Relaxed structures: Ni2Pt

In Ni2Pt, a fraction x of the Ni atoms was replaced by Co. Every composition used one cell of 9 atoms with 6 of these sites, and the atoms and the lattice relaxed.

Ni2Pt (P-3m1), spin-polarized, relaxed in r2SCAN (our DFT code):
{"group": "P-3m1", "cell": {"a": 2.644, "c": 6.2}, "sites": [["Ni", "2d", "1/3", "2/3", 0.3485], ["Pt", "1a", 0, 0, 0]]}

Ni2Pt (P-3m1), spin-polarized, relaxed in SOGGA11 (VASP):
{"group": "P-3m1", "cell": {"a": 2.678, "c": 6.374}, "sites": [["Ni", "2d", "1/3", "2/3", 0.3425], ["Pt", "1a", 0, 0, 0]]}

Ni2Pt (P-3m1), spin-polarized, relaxed in r2SCAN+rVV10 (our DFT code):
{"group": "P-3m1", "cell": {"a": 2.635, "c": 6.176}, "sites": [["Ni", "2d", "1/3", "2/3", 0.6517], ["Pt", "1a", 0, 0, 0]]}

Ni2Pt (P-3m1), spin-polarized, relaxed in HSE06 (our DFT code) (doubtful):
{"group": "P-3m1", "cell": {"a": 2.666, "c": 6.452}, "sites": [["Ni", "2d", "1/3", "2/3", 0.3352], ["Pt", "1a", 0, 0, 0]]}

Co2Ni4Pt3 (C2/m), spin-polarized, relaxed in r2SCAN (our DFT code):
{"group": "C2/m", "cell": {"a": 4.594, "b": 7.905, "c": 6.222, "beta": 90.58}, "sites": [["Co", "4i", 0.1595, 0, 0.6489], ["Ni", "8j", 0.1666, 0.3342, 0.6519], ["Pt", "2b", 0, 0.5, 0], ["Pt", "4g", 0, 0.1667, 0]]}

Co2Ni4Pt3 (C2/m), spin-polarized, relaxed in PBEsol (our DFT code):
{"group": "C2/m", "cell": {"a": 4.551, "b": 7.861, "c": 6.191, "beta": 90.2}, "sites": [["Co", "4i", 0.159, 0, 0.6504], ["Ni", "8j", 0.1674, 0.3347, 0.6526], ["Pt", "2b", 0, 0.5, 0], ["Pt", "4g", 0, 0.1665, 0]]}

Co2Ni4Pt3 (C2/m), spin-polarized, relaxed in SOGGA11 (VASP):
{"group": "C2/m", "cell": {"a": 4.634, "b": 8.008, "c": 6.375, "beta": 90.23}, "sites": [["Co", "4i", 0.1584, 0, 0.6541], ["Ni", "8j", 0.167, 0.3345, 0.6567], ["Pt", "2b", 0, 0.5, 0], ["Pt", "4g", 0, 0.1663, 0]]}

Co2Ni4Pt3 (C2/m), spin-polarized, relaxed in r2SCAN+rVV10 (our DFT code):
{"group": "C2/m", "cell": {"a": 4.576, "b": 7.877, "c": 6.198, "beta": 90.56}, "sites": [["Co", "4i", 0.1599, 0, 0.6491], ["Ni", "8j", 0.1665, 0.3342, 0.6521], ["Pt", "2b", 0, 0.5, 0], ["Pt", "4g", 0, 0.1667, 0]]}

Co4Ni2Pt3 (C2/m), spin-polarized, relaxed in PBEsol (our DFT code):
{"group": "C2/m", "cell": {"a": 4.543, "b": 7.861, "c": 6.206, "beta": 90.22}, "sites": [["Co", "8j", 0.162, 0.1695, 0.6501], ["Ni", "4i", 0.1675, 0.5, 0.6517], ["Pt", "2a", 0, 0, 0], ["Pt", "4g", 0, 0.3332, 0]]}

Co4Ni2Pt3 (C2/m), spin-polarized, relaxed in SOGGA11 (VASP):
{"group": "C2/m", "cell": {"a": 4.622, "b": 8.002, "c": 6.369, "beta": 90.25}, "sites": [["Co", "8j", 0.1617, 0.1696, 0.6532], ["Ni", "4i", 0.1673, 0.5, 0.6555], ["Pt", "2a", 0, 0, 0], ["Pt", "4g", 0, 0.3331, 0]]}

Co4Ni2Pt3 (C2/m), spin-polarized, relaxed in r2SCAN+rVV10 (our DFT code):
{"group": "C2/m", "cell": {"a": 4.567, "b": 7.889, "c": 6.221, "beta": 90.42}, "sites": [["Co", "8j", 0.166, 0.1711, 0.6482], ["Ni", "4i", 0.1638, 0.5, 0.6533], ["Pt", "2a", 0, 0, 0], ["Pt", "4g", 0, 0.3332, 0]]}

Co4Ni2Pt3 (C2/m), spin-polarized, relaxed in HSE06 (our DFT code):
{"group": "C2/m", "cell": {"a": 4.648, "b": 8.053, "c": 6.428, "beta": 91.65}, "sites": [["Co", "8j", 0.1651, 0.168, 0.6548], ["Ni", "4i", 0.1505, 0.5, 0.6656], ["Pt", "2a", 0, 0, 0], ["Pt", "4g", 0, 0.3327, 0]]}

Co5NiPt3 (P31m), spin-polarized, relaxed in PBEsol (our DFT code):
{"group": "P31m", "cell": {"a": 4.537, "c": 6.217}, "sites": [["Co", "2b", "1/3", "2/3", 0.6488], ["Co", "3c", 0, 0.3358, 0.3496], ["Ni", "1a", 0, 0, 0.6524], ["Pt", "3c", 0, 0.6664, 0.0004]]}

Co5NiPt3 (P31m), spin-polarized, relaxed in SOGGA11 (VASP):
{"group": "P31m", "cell": {"a": 4.616, "c": 6.37}, "sites": [["Co", "2b", "1/3", "2/3", 0.6516], ["Co", "3c", 0, 0.3369, 0.3464], ["Ni", "1a", 0, 0, 0.6554], ["Pt", "3c", 0, 0.6663, 0.0007]]}

Co5NiPt3 (P31m), spin-polarized, relaxed in r2SCAN+rVV10 (our DFT code):
{"group": "P31m", "cell": {"a": 4.555, "c": 6.232}, "sites": [["Co", "2b", "1/3", "2/3", 0.6467], ["Co", "3c", 0, 0.3335, 0.3502], ["Ni", "1a", 0, 0, 0.6554], ["Pt", "3c", 0, 0.6661, 0.0002]]}

Co5NiPt3 (P31m), spin-polarized, relaxed in HSE06 (our DFT code):
{"group": "P31m", "cell": {"a": 4.677, "c": 6.406}, "sites": [["Co", "2b", "1/3", "2/3", 0.6588], ["Co", "3c", 0, 0.3239, 0.342], ["Ni", "1a", 0, 0, 0.6514], ["Pt", "3c", 0, 0.6658, 0.0016]]}

Co2Pt (P-3m1), spin-polarized, relaxed in r2SCAN (our DFT code):
{"group": "P-3m1", "cell": {"a": 2.637, "c": 6.262}, "sites": [["Co", "2d", "1/3", "2/3", 0.6492], ["Pt", "1a", 0, 0, 0]]}

Co2Pt (P-3m1), spin-polarized, relaxed in SOGGA11 (VASP):
{"group": "P-3m1", "cell": {"a": 2.662, "c": 6.364}, "sites": [["Co", "2d", "1/3", "2/3", 0.6525], ["Pt", "1a", 0, 0, 0]]}

Co2Pt (P-3m1), spin-polarized, relaxed in r2SCAN+rVV10 (our DFT code):
{"group": "P-3m1", "cell": {"a": 2.629, "c": 6.239}, "sites": [["Co", "2d", "1/3", "2/3", 0.3506], ["Pt", "1a", 0, 0, 0]]}

Co2Pt (P-3m1), spin-polarized, relaxed in HSE06 (our DFT code) (doubtful: the run may have ended in a false, metastable or unconverged electronic or spin state):
{"group": "P-3m1", "cell": {"a": 2.688, "c": 6.382}, "sites": [["Co", "2d", "1/3", "2/3", 0.6564], ["Pt", "1a", 0, 0, 0]]}
